Relaxed structures: AlN

In AlN, every N atom was replaced by P or As. Each began in the structure of AlN, and the atoms and the lattice relaxed within its symmetry.

AlAs (P63mc), relaxed in PBEsol (Quantum ESPRESSO):
{"group": "P6_3mc", "cell": {"a": 4.007, "c": 6.587}, "sites": [["Al", "2b", "1/3", "2/3", 0.0028], ["As", "2b", "1/3", "2/3", 0.3772]]}
